Relaxed structures: Ba8Au5Ag

One point defect at a time was put into Ba8Au5Ag: Ba vacancy (next to 3 Au); Ba vacancy (next to 1 Ag and 2 Au); Ag-on-Au antisite (site 1 of 2). The perfect cell has 28 atoms. Its lattice was held, and the atoms relaxed.

Ba8Au5Ag (I-4), relaxed in r2SCAN:
{"group": "I-4", "cell": {"a": 10.146, "c": 10.118}, "sites": [["Ag", "2a", 0, 0, 0], ["Au", "2c", 0, 0.5, 0.25], ["Au", "8g", 0.1264, 0.2505, 0.6258], ["Ba", "8g", 0.0632, 0.1886, 0.3138], ["Ba", "8g", 0.0638, 0.3167, 0.9371]]}

Ba8Au5Ag (I-4), relaxed in PBEsol:
{"group": "I-4", "cell": {"a": 9.932, "c": 9.901}, "sites": [["Ag", "2a", 0, 0, 0], ["Au", "2c", 0, 0.5, 0.25], ["Au", "8g", 0.1266, 0.2505, 0.6258], ["Ba", "8g", 0.0648, 0.1869, 0.3121], ["Ba", "8g", 0.0654, 0.3182, 0.9387]]}

A neutral Ba vacancy (next to 3 Au) in Ba8Au5Ag (I-4), 28-atom cell, relaxed in r2SCAN:
27
Lattice="0 0 10.1184 -10.1462 0 0 0 -10.1462 0" pbc="T T T"
Ba -9.469 -6.881 0.587
Ba -0.621 -3.226 0.645
Au -2.562 -6.272 1.218
Au -7.63 -3.859 1.579
Ba -5.767 -6.985 1.865
Ba -4.385 -3.143 1.908
Au -5.032 -10.128 2.627
Ba -8.219 -0.613 3.001
Ba -1.903 -9.481 3.183
Au -8.784 -7.511 3.808
Au -1.368 -2.498 3.775
Ba -1.693 -5.696 4.41
Ag -4.874 -5.134 4.817
Ba -8.072 -4.368 4.919
Ba -5.712 -8.306 5.672
Ba -4.453 -1.89 5.709
Au -7.67 -1.033 6.124
Au -2.537 -8.912 6.331
Ba -0.686 -1.852 6.924
Ba -9.508 -8.205 6.97
Au -0.271 -5.07 7.643
Ba -3.584 -5.528 8.207
Au -6.467 -8.025 8.903
Au -3.544 -2.364 8.89
Ba -6.927 -1.273 9.235
Ba -3.259 -9.372 9.511
Ag -10.076 -0.003 10.031

A neutral Ba vacancy (next to 3 Au) in Ba8Au5Ag (I-4), 28-atom cell, relaxed in PBEsol:
27
Lattice="0 0 9.9013 -9.9318 0 0 0 -9.9318 0" pbc="T T T"
Ba -9.26 -6.725 0.563
Ba -0.61 -3.17 0.622
Au -2.507 -6.138 1.194
Au -7.466 -3.804 1.574
Ba -5.657 -6.831 1.827
Ba -4.273 -3.094 1.875
Au -4.921 -9.921 2.546
Ba -8.054 -0.62 2.923
Ba -1.839 -9.263 3.088
Au -8.593 -7.353 3.722
Au -1.315 -2.441 3.697
Ba -1.641 -5.586 4.336
Ag -4.772 -5.02 4.701
Ba -7.912 -4.265 4.857
Ba -5.608 -8.132 5.528
Ba -4.342 -1.832 5.57
Au -7.501 -0.996 5.999
Au -2.489 -8.707 6.182
Ba -9.303 -8.035 6.832
Ba -0.674 -1.793 6.789
Au -0.295 -4.962 7.502
Ba -3.561 -5.421 8.021
Au -6.349 -7.869 8.705
Au -3.455 -2.313 8.696
Ba -6.765 -1.277 9.056
Ba -3.201 -9.154 9.308
Ag -9.858 0.001 9.81

A neutral Ba vacancy (next to 1 Ag and 2 Au) in Ba8Au5Ag (I-4), 28-atom cell, relaxed in r2SCAN:
27
Lattice="0 0 10.1184 -10.1462 0 0 0 -10.1462 0" pbc="T T T"
Ba -9.473 -6.903 0.638
Ba -0.688 -3.202 0.593
Au -7.655 -3.909 1.341
Au -2.5 -6.107 1.45
Ba -5.691 -7.008 1.863
Ba -4.469 -3.193 1.932
Ba -2.1 -9.463 2.717
Au -5.246 -0.045 2.757
Ba -8.368 -0.701 3.158
Au -8.796 -7.622 3.78
Au -1.369 -2.478 3.759
Ba -8.286 -4.479 4.457
Ba -1.865 -5.708 4.567
Ag -5.089 -5.064 5.087
Ba -5.784 -8.278 5.654
Ba -4.384 -1.846 5.713
Au -2.538 -8.928 6.038
Au -7.57 -1.169 6.421
Ba -9.54 -8.273 6.926
Ba -0.668 -1.893 6.953
Au -0.078 -5.099 7.658
Ba -7.012 -4.207 8.268
Ba -3.232 -6.211 8.412
Au -6.608 -7.374 8.786
Au -3.745 -2.844 8.827
Ba -6.284 -0.352 9.494
Ag -9.782 -0.059 9.976

A neutral Ba vacancy (next to 1 Ag and 2 Au) in Ba8Au5Ag (I-4), 28-atom cell, relaxed in PBEsol:
27
Lattice="0 0 9.9013 -9.9318 0 0 0 -9.9318 0" pbc="T T T"
Ba -9.272 -6.739 0.61
Ba -0.678 -3.136 0.565
Au -7.488 -3.795 1.316
Au -2.453 -5.97 1.423
Ba -5.592 -6.842 1.842
Ba -4.359 -3.134 1.906
Ba -2.045 -9.252 2.625
Au -5.136 -0.04 2.709
Ba -8.211 -0.685 3.073
Au -8.624 -7.445 3.693
Au -1.343 -2.428 3.678
Ba -8.13 -4.351 4.383
Ba -1.816 -5.605 4.49
Ag -4.988 -4.965 4.987
Ba -5.678 -8.118 5.529
Ba -4.285 -1.805 5.582
Au -2.489 -8.761 5.899
Au -7.421 -1.146 6.285
Ba -9.335 -8.109 6.781
Ba -0.67 -1.841 6.814
Au -0.077 -4.99 7.501
Ba -6.847 -4.103 8.084
Ba -3.175 -6.123 8.226
Au -6.484 -7.221 8.601
Au -3.641 -2.812 8.632
Ba -6.107 -0.355 9.301
Ag -9.544 -0.057 9.743

A neutral Ag-on-Au antisite (site 1 of 2) in Ba8Au5Ag (I-4), 28-atom cell, relaxed in r2SCAN:
{"group": "P-4", "cell": {"a": 10.146, "c": 10.118}, "sites": [["Ag", "1c", 0.5, 0.5, 0], ["Ag", "2g", 0, 0.5, 0.2496], ["Au", "1b", 0, 0, 0.5], ["Au", "4h", 0.127, 0.7499, 0.8759], ["Au", "4h", 0.2506, 0.3732, 0.6251], ["Ba", "4h", 0.0627, 0.689, 0.5635], ["Ba", "4h", 0.0634, 0.8167, 0.1872], ["Ba", "4h", 0.1843, 0.435, 0.9353], ["Ba", "4h", 0.3155, 0.4354, 0.3145]]}

A neutral Ag-on-Au antisite (site 1 of 2) in Ba8Au5Ag (I-4), 28-atom cell, relaxed in PBEsol:
{"group": "P-4", "cell": {"a": 9.932, "c": 9.901}, "sites": [["Ag", "1c", 0.5, 0.5, 0], ["Ag", "2g", 0, 0.5, 0.2498], ["Au", "1b", 0, 0, 0.5], ["Au", "4h", 0.1276, 0.7498, 0.876], ["Au", "4h", 0.2506, 0.3732, 0.6252], ["Ba", "4h", 0.0643, 0.6872, 0.5621], ["Ba", "4h", 0.065, 0.8182, 0.189], ["Ba", "4h", 0.1827, 0.4334, 0.9371], ["Ba", "4h", 0.3171, 0.4337, 0.3129]]}
